Computed properties of Hf3Mo3CN5 (P3m1)

This crystal was modelled from Ti3Mo3CN5 (P3m1; itself made from TiN by substitution) by replacing Ti by Hf.

VASP relaxed the cell in PBE, with PBE PAW potentials (C, N, Mo_sv, Hf_pv), a 520 eV cutoff, Gaussian smearing of 0.1 eV. A copy was also relaxed with the machine-learned potential MACE-MPA-0.

Computing times, on virtual CPUs of a shared server
Method | k-points | One run
PBE (VASP) | 11×11×2 | 2.9 min on 2 CPUs
rSCAN (VASP) | 11×11×2 | 3.8 min on 4 CPUs
MACE-MPA-0 | n/a | under 1 s on 1 CPU
One run is the wall time to compute the 12-atom cell from scratch, at fixed geometry with those k-points, plus any analysis of its bands, orbitals and charges, which differs between methods.

A machine-learned potential finds that this structure, once disturbed, distorts and gains at least 30 meV per atom. The formation energy's elemental references include diamond-cubic C. The density of states is a broadened average over interpolated bands, and can be 20% or more from the value at the Fermi level itself.

Trigonal, P3m1 (No. 156), with a = 3.169 Å, c = 15.247 Å
C 1c (2/3, 1/3, 0.0887)
N 1a (0, 0, 0.2572), 1b (1/3, 2/3, 0.4154), 1c (2/3, 1/3, 0.5832), 1a (0, 0, 0.7490), 1b (1/3, 2/3, 0.9147)
Hf 1a (0, 0, 0.0029), 1a (0, 0, 0.4912), 1b (1/3, 2/3, 0.6727)
Mo 1b (1/3, 2/3, 0.1624), 1c (2/3, 1/3, 1/3), 1c (2/3, 1/3, 0.8293)

At 0 K, MACE-MPA-0 finds it unstable, with imaginary vibration at the zone centre (down to 102i cm⁻¹).

Property | PBE | MACE-MPA-0
Formation energy (eV/atom) | −0.873 | −0.927
Volume per atom (Å³) | 11.05 | 11.15
Density of states within 0.4 eV of E_F (states/eV per atom) | 0.50 | n/a

It has no band gap in PBE, and the states at the Fermi level are mainly Mo d.